Relaxed structures: Ga3Li

Biaxial strain was applied to Ga3Li in the (111) plane. Positive strain is tensile. The atoms and the rest of the lattice relaxed, so that the only stress is the imposed one.

Ga3Li (Pm-3m), -0.8% biaxial strain in the (111) plane, relaxed in PBE (GPAW):
{"group": "R-3m", "cell": {"a": 5.727, "c": 7.138}, "sites": [["Ga", "9e", 0, 0.5, 0], ["Li", "3a", 0, 0, 0]]}

Ga3Li (Pm-3m), -1.6% biaxial strain in the (111) plane, relaxed in PBE (GPAW):
{"group": "R-3m", "cell": {"a": 5.681, "c": 7.191}, "sites": [["Ga", "9e", 0, 0.5, 0], ["Li", "3a", 0, 0, 0]]}

Ga3Li (Pm-3m), -2.4% biaxial strain in the (111) plane, relaxed in PBE (GPAW):
{"group": "R-3m", "cell": {"a": 5.635, "c": 7.229}, "sites": [["Ga", "9e", 0, 0.5, 0], ["Li", "3a", 0, 0, 0]]}

Ga3Li (Pm-3m), -2.4% biaxial strain in the (111) plane, other dimensions held, relaxed in PBE (GPAW):
{"group": "R-3m", "cell": {"a": 5.635, "c": 7.071}, "sites": [["Ga", "9e", 0, 0.5, 0], ["Li", "3a", 0, 0, 0]]}
